Relaxed structures: ZrW4O12

In ZrW4O12, one W atom in 8 was replaced by Nb, Mo or Ta. All runs used one cell of 34 atoms, in which the atoms and the lattice relaxed.

ZrW4O12 (I4/mmm), relaxed in r2SCAN (VASP):
{"group": "I4/mmm", "cell": {"a": 7.625, "c": 7.319}, "sites": [["O", "8h", 0.2015, 0.2015, 0.5], ["O", "16n", 0, 0.2432, 0.1871], ["W", "8f", 0.25, 0.25, 0.25], ["Zr", "2a", 0, 0, 0]]}

ZrW4O12 (I4/mmm), relaxed in PBEsol (VASP):
{"group": "I4/mmm", "cell": {"a": 7.607, "c": 7.3}, "sites": [["O", "8h", 0.2009, 0.2009, 0.5], ["O", "16n", 0, 0.2433, 0.1869], ["W", "8f", 0.25, 0.25, 0.25], ["Zr", "2a", 0, 0, 0]]}

ZrW4O12 (I4/mmm), relaxed in vdW-DF2 (VASP):
{"group": "I4/mmm", "cell": {"a": 7.797, "c": 7.484}, "sites": [["O", "8h", 0.2023, 0.2023, 0.5], ["O", "16n", 0, 0.2416, 0.1869], ["W", "8f", 0.25, 0.25, 0.25], ["Zr", "2a", 0, 0, 0]]}

Nb substituting for W in ZrW4O12 (I4/mmm), 1 in 8, relaxed in r2SCAN (VASP):
{"group": "C2/m", "cell": {"a": 10.829, "b": 10.767, "c": 7.323, "beta": 90.22}, "sites": [["Nb", "2c", 0, 0, 0.5], ["O", "4i", 0.0477, 0.5, 0.2503], ["O", "4i", 0.0515, 0, 0.7547], ["O", "8j", 0.1283, 0.3784, 0.9381], ["O", "8j", 0.1283, 0.3778, 0.5618], ["O", "8j", 0.1288, 0.1217, 0.0643], ["O", "8j", 0.1312, 0.1215, 0.431], ["O", "8j", 0.2482, 0.2009, 0.7501], ["W", "2a", 0, 0, 0], ["W", "2b", 0, 0.5, 0], ["W", "2d", 0, 0.5, 0.5], ["W", "4e", 0.25, 0.25, 0], ["W", "4f", 0.25, 0.25, 0.5], ["Zr", "4i", 0.2497, 0, 0.2498]]}

Nb substituting for W in ZrW4O12 (I4/mmm), 1 in 8, relaxed in PBEsol (VASP):
{"group": "C2/m", "cell": {"a": 10.798, "b": 10.738, "c": 7.301, "beta": 90.22}, "sites": [["Nb", "2c", 0, 0, 0.5], ["O", "4i", 0.0486, 0.5, 0.2502], ["O", "4i", 0.0525, 0, 0.7543], ["O", "8j", 0.1279, 0.3775, 0.5622], ["O", "8j", 0.128, 0.3781, 0.9378], ["O", "8j", 0.1284, 0.1221, 0.0647], ["O", "8j", 0.1308, 0.1218, 0.4303], ["O", "8j", 0.2481, 0.1999, 0.75], ["W", "2a", 0, 0, 0], ["W", "2b", 0, 0.5, 0], ["W", "2d", 0, 0.5, 0.5], ["W", "4e", 0.25, 0.25, 0], ["W", "4f", 0.25, 0.25, 0.5], ["Zr", "4i", 0.2495, 0, 0.2502]]}

Nb substituting for W in ZrW4O12 (I4/mmm), 1 in 8, relaxed in vdW-DF2 (VASP):
{"group": "C2/m", "cell": {"a": 11.067, "b": 11.011, "c": 7.488, "beta": 90.16}, "sites": [["Nb", "2c", 0, 0, 0.5], ["O", "4i", 0.047, 0.5, 0.2503], ["O", "4i", 0.0503, 0, 0.7546], ["O", "8j", 0.129, 0.3791, 0.9378], ["O", "8j", 0.129, 0.3785, 0.5621], ["O", "8j", 0.1296, 0.1209, 0.0647], ["O", "8j", 0.1315, 0.1209, 0.4319], ["O", "8j", 0.2484, 0.2017, 0.7501], ["W", "2a", 0, 0, 0], ["W", "2b", 0, 0.5, 0], ["W", "2d", 0, 0.5, 0.5], ["W", "4e", 0.25, 0.25, 0], ["W", "4f", 0.25, 0.25, 0.5], ["Zr", "4i", 0.2492, 0, 0.2503]]}

Mo substituting for W in ZrW4O12 (I4/mmm), 1 in 8, relaxed in r2SCAN (VASP):
{"group": "C2/m", "cell": {"a": 10.788, "b": 10.778, "c": 7.316, "beta": 90.15}, "sites": [["Mo", "2d", 0, 0.5, 0.5], ["O", "4i", 0.0477, 0.5, 0.2486], ["O", "4i", 0.0482, 0, 0.7501], ["O", "8j", 0.1282, 0.1213, 0.4372], ["O", "8j", 0.1284, 0.1216, 0.0623], ["O", "8j", 0.1291, 0.3785, 0.9359], ["O", "8j", 0.1305, 0.3776, 0.564], ["O", "8j", 0.249, 0.2987, 0.2496], ["W", "2a", 0, 0, 0], ["W", "2b", 0, 0.5, 0], ["W", "2c", 0, 0, 0.5], ["W", "4e", 0.25, 0.25, 0], ["W", "4f", 0.25, 0.25, 0.5], ["Zr", "4i", 0.2454, 0.5, 0.7447]]}

Mo substituting for W in ZrW4O12 (I4/mmm), 1 in 8, relaxed in PBEsol (VASP):
{"group": "C2/m", "cell": {"a": 10.755, "b": 10.754, "c": 7.296, "beta": 90.15}, "sites": [["Mo", "2d", 0, 0.5, 0.5], ["O", "4i", 0.0483, 0.5, 0.2492], ["O", "4i", 0.0491, 0, 0.7501], ["O", "8j", 0.1279, 0.1216, 0.4368], ["O", "8j", 0.1282, 0.1219, 0.0628], ["O", "8j", 0.1287, 0.3783, 0.9358], ["O", "8j", 0.1297, 0.3776, 0.5636], ["O", "8j", 0.2493, 0.2995, 0.2497], ["W", "2a", 0, 0, 0], ["W", "2b", 0, 0.5, 0], ["W", "2c", 0, 0, 0.5], ["W", "4e", 0.25, 0.25, 0], ["W", "4f", 0.25, 0.25, 0.5], ["Zr", "4i", 0.2456, 0.5, 0.7447]]}

Mo substituting for W in ZrW4O12 (I4/mmm), 1 in 8, relaxed in vdW-DF2 (VASP):
{"group": "C2/m", "cell": {"a": 11.035, "b": 11.018, "c": 7.481, "beta": 90.14}, "sites": [["Mo", "2d", 0, 0.5, 0.5], ["O", "4i", 0.0471, 0.5, 0.2483], ["O", "4i", 0.0474, 0, 0.7501], ["O", "8j", 0.1287, 0.1208, 0.4372], ["O", "8j", 0.129, 0.1211, 0.0623], ["O", "8j", 0.1298, 0.3792, 0.9355], ["O", "8j", 0.1315, 0.3783, 0.5644], ["O", "8j", 0.2488, 0.2981, 0.2496], ["W", "2a", 0, 0, 0], ["W", "2b", 0, 0.5, 0], ["W", "2c", 0, 0, 0.5], ["W", "4e", 0.25, 0.25, 0], ["W", "4f", 0.25, 0.25, 0.5], ["Zr", "4i", 0.2449, 0.5, 0.7445]]}

Ta substituting for W in ZrW4O12 (I4/mmm), 1 in 8, relaxed in r2SCAN (VASP):
{"group": "C2/m", "cell": {"a": 10.826, "b": 10.772, "c": 7.325, "beta": 90.28}, "sites": [["O", "4i", 0.0477, 0.5, 0.2503], ["O", "4i", 0.0519, 0, 0.7548], ["O", "8j", 0.1283, 0.3785, 0.938], ["O", "8j", 0.1285, 0.3777, 0.5619], ["O", "8j", 0.1287, 0.1216, 0.0641], ["O", "8j", 0.1306, 0.121, 0.4313], ["O", "8j", 0.2485, 0.2011, 0.7499], ["Ta", "2c", 0, 0, 0.5], ["W", "2a", 0, 0, 0], ["W", "2b", 0, 0.5, 0], ["W", "2d", 0, 0.5, 0.5], ["W", "4e", 0.25, 0.25, 0], ["W", "4f", 0.25, 0.25, 0.5], ["Zr", "4i", 0.2489, 0.5, 0.7518]]}

Ta substituting for W in ZrW4O12 (I4/mmm), 1 in 8, relaxed in PBEsol (VASP):
{"group": "C2/m", "cell": {"a": 10.799, "b": 10.743, "c": 7.304, "beta": 90.29}, "sites": [["O", "4i", 0.0485, 0.5, 0.2503], ["O", "4i", 0.0531, 0, 0.7546], ["O", "8j", 0.128, 0.3781, 0.9378], ["O", "8j", 0.1281, 0.3775, 0.5622], ["O", "8j", 0.1283, 0.122, 0.0645], ["O", "8j", 0.1304, 0.1213, 0.4303], ["O", "8j", 0.2483, 0.2002, 0.7499], ["Ta", "2c", 0, 0, 0.5], ["W", "2a", 0, 0, 0], ["W", "2b", 0, 0.5, 0], ["W", "2d", 0, 0.5, 0.5], ["W", "4e", 0.25, 0.25, 0], ["W", "4f", 0.25, 0.25, 0.5], ["Zr", "4i", 0.249, 0.5, 0.7515]]}

Ta substituting for W in ZrW4O12 (I4/mmm), 1 in 8, relaxed in vdW-DF2 (VASP):
{"group": "C2/m", "cell": {"a": 11.066, "b": 11.017, "c": 7.49, "beta": 90.22}, "sites": [["O", "4i", 0.047, 0.5, 0.2503], ["O", "4i", 0.0507, 0, 0.7547], ["O", "8j", 0.129, 0.3791, 0.9377], ["O", "8j", 0.1292, 0.3784, 0.5621], ["O", "8j", 0.1295, 0.1208, 0.0644], ["O", "8j", 0.1309, 0.1204, 0.4322], ["O", "8j", 0.2488, 0.2019, 0.7499], ["Ta", "2c", 0, 0, 0.5], ["W", "2a", 0, 0, 0], ["W", "2b", 0, 0.5, 0], ["W", "2d", 0, 0.5, 0.5], ["W", "4e", 0.25, 0.25, 0], ["W", "4f", 0.25, 0.25, 0.5], ["Zr", "4i", 0.2491, 0.5, 0.7513]]}
